Relaxed structures from a DFT study of Si (Fd-3m) with Al on 0.463% of the Si sites (2.3×10²⁰ cm⁻³); periodic array of neutral dopants, at the undoped r2SCAN lattice

They can include metastable forms, forms that only their symmetry keeps from distorting, and reference structures, such as a clean host or a free molecule. Many lattices were held, and may come from another functional.

A doped cell (1 Al and 215 Si atoms), relaxed in r2SCAN on the undoped crystal's lattice:
216
Lattice="16.333 0 0 0 16.333 0 0 0 16.333" pbc="T T T"
Si 0.669 0.696 0.692
Si 6.136 0.665 0.692
Si 11.569 0.681 0.68
Si 3.387 3.414 0.692
Si 8.844 3.4 0.677
Si 14.292 3.403 0.68
Si 0.681 6.124 0.68
Si 6.122 6.122 0.677
Si 11.569 6.124 0.681
Si 3.403 8.847 0.68
Si 8.847 8.847 0.681
Si 14.292 8.847 0.681
Si 0.684 11.572 0.677
Si 6.125 11.57 0.68
Si 11.569 11.57 0.681
Si 3.418 14.28 0.692
Si 8.847 14.292 0.68
Si 14.294 14.295 0.677
Si 4.762 2.04 2.033
Si 10.208 2.042 2.042
Si 7.484 4.762 2.039
Si 12.93 4.764 2.041
Si 4.764 7.486 2.042
Si 10.207 7.485 2.041
Si 15.653 7.486 2.041
Si 2.042 10.209 2.042
Si 7.486 10.208 2.041
Si 12.931 10.209 2.041
Si 10.208 12.931 2.041
Si 15.655 12.933 2.039
Si 2.043 15.654 2.033
Si 12.931 15.652 2.042
Si 15.639 2.038 2.055
Si 2.045 4.777 2.055
Si 4.76 12.917 2.055
Si 7.499 15.656 2.055
Si 3.403 0.681 3.399
Si 8.856 0.68 3.412
Si 14.282 0.681 3.412
Si 0.681 3.403 3.402
Si 6.122 3.4 3.4
Si 11.569 3.403 3.402
Si 3.403 6.134 3.412
Si 8.846 6.123 3.401
Si 14.292 6.125 3.402
Si 0.68 8.847 3.402
Si 6.125 8.847 3.402
Si 11.569 8.847 3.402
Si 3.403 11.56 3.412
Si 8.847 11.569 3.402
Si 14.293 11.571 3.401
Si 0.684 14.295 3.4
Si 6.125 14.292 3.402
Si 11.569 14.291 3.402
Si 2.043 2.041 4.763
Si 7.486 2.042 4.763
Si 12.926 2.043 4.768
Si 4.764 4.764 4.763
Si 10.207 4.763 4.763
Si 15.653 4.764 4.764
Si 2.041 7.49 4.768
Si 7.486 7.485 4.763
Si 12.93 7.486 4.764
Si 4.765 10.204 4.768
Si 10.208 10.208 4.764
Si 15.653 10.209 4.763
Si 2.042 12.93 4.763
Si 7.486 12.931 4.764
Si 12.931 12.931 4.763
Si 4.763 15.653 4.763
Si 10.212 15.652 4.768
Si 15.653 15.652 4.763
Si 0.681 0.681 6.125
Si 6.125 0.681 6.125
Si 11.569 0.681 6.125
Si 3.403 3.403 6.125
Si 8.847 3.403 6.125
Si 14.292 3.403 6.125
Si 0.68 6.124 6.125
Si 6.125 6.124 6.125
Si 11.569 6.124 6.125
Si 3.403 8.847 6.125
Si 8.846 8.847 6.125
Si 14.292 8.847 6.125
Si 0.68 11.57 6.125
Si 6.125 11.57 6.125
Si 11.569 11.57 6.125
Si 3.403 14.292 6.125
Si 8.847 14.291 6.125
Si 14.292 14.291 6.125
Si 4.763 2.041 7.487
Si 10.212 2.043 7.482
Si 15.653 2.042 7.486
Si 2.042 4.764 7.486
Si 7.486 4.764 7.486
Si 12.931 4.763 7.487
Si 4.765 7.49 7.482
Si 10.208 7.486 7.486
Si 15.653 7.485 7.487
Si 2.041 10.204 7.482
Si 7.486 10.209 7.487
Si 12.93 10.208 7.486
Si 4.764 12.93 7.486
Si 10.207 12.931 7.487
Si 15.653 12.931 7.486
Si 2.043 15.653 7.487
Si 7.486 15.652 7.486
Si 12.926 15.652 7.482
Si 8.856 0.681 8.838
Si 14.282 0.68 8.838
Si 0.684 3.4 8.85
Si 6.125 3.403 8.848
Si 11.569 3.403 8.847
Si 3.403 6.134 8.838
Si 8.847 6.125 8.847
Si 14.293 6.123 8.848
Si 0.68 8.847 8.847
Si 6.125 8.847 8.847
Si 11.569 8.847 8.848
Si 3.403 11.56 8.838
Si 8.846 11.571 8.848
Si 14.292 11.569 8.847
Si 0.681 14.292 8.848
Si 6.122 14.295 8.85
Si 11.569 14.291 8.847
Si 3.403 0.681 8.851
Si 2.043 2.04 10.216
Si 7.499 2.038 10.195
Si 12.931 2.042 10.208
Si 4.76 4.777 10.195
Si 10.208 4.764 10.208
Si 15.655 4.762 10.21
Si 2.042 7.486 10.208
Si 7.486 7.486 10.208
Si 12.931 7.485 10.209
Si 4.764 10.209 10.208
Si 10.207 10.209 10.209
Si 15.653 10.208 10.208
Si 2.045 12.917 10.195
Si 7.484 12.933 10.21
Si 12.93 12.931 10.208
Si 4.762 15.654 10.216
Si 10.208 15.652 10.208
Si 15.639 15.656 10.195
Si 0.669 0.665 11.558
Si 6.136 0.696 11.558
Si 11.569 0.681 11.569
Si 3.418 3.414 11.558
Si 8.847 3.403 11.569
Si 14.294 3.4 11.572
Si 0.684 6.122 11.572
Si 6.125 6.124 11.569
Si 11.569 6.124 11.569
Si 3.403 8.847 11.569
Si 8.847 8.847 11.569
Si 14.292 8.847 11.569
Si 0.681 11.57 11.569
Si 6.122 11.572 11.572
Si 11.569 11.57 11.569
Si 3.387 14.28 11.558
Si 8.844 14.295 11.572
Si 14.292 14.292 11.569
Si 10.207 2.041 12.931
Si 15.661 2.04 12.932
Si 4.799 2.077 12.895
Si 2.043 4.755 12.932
Si 7.499 4.777 12.934
Si 12.931 4.764 12.93
Si 4.763 7.485 12.931
Si 10.212 7.49 12.929
Si 15.653 7.486 12.93
Si 2.043 10.209 12.931
Si 7.486 10.209 12.93
Si 12.926 10.204 12.929
Si 4.762 12.939 12.932
Si 10.208 12.93 12.93
Si 15.639 12.917 12.934
Si 2.007 15.618 12.895
Si 7.478 15.654 12.932
Si 12.931 15.653 12.931
Al 3.403 0.681 14.291
Si 8.843 0.681 14.291
Si 14.295 0.681 14.291
Si 0.669 3.414 14.307
Si 6.136 3.414 14.276
Si 11.569 3.403 14.291
Si 3.403 6.121 14.291
Si 8.856 6.134 14.291
Si 14.282 6.134 14.292
Si 0.681 8.847 14.291
Si 6.125 8.847 14.291
Si 11.569 8.847 14.291
Si 3.403 11.573 14.291
Si 8.856 11.56 14.292
Si 14.282 11.56 14.291
Si 0.669 14.28 14.276
Si 6.136 14.28 14.307
Si 11.569 14.292 14.291
Si 15.639 4.777 15.649
Si 7.499 12.917 15.649
Si 7.478 2.04 15.651
Si 12.931 2.041 15.652
Si 2.007 2.077 15.687
Si 4.762 4.755 15.651
Si 10.208 4.764 15.653
Si 2.043 7.485 15.652
Si 7.486 7.486 15.653
Si 12.926 7.49 15.653
Si 4.763 10.209 15.652
Si 10.212 10.204 15.653
Si 15.653 10.209 15.653
Si 2.043 12.939 15.651
Si 12.931 12.93 15.653
Si 4.799 15.618 15.687
Si 10.207 15.653 15.652
Si 15.661 15.654 15.651
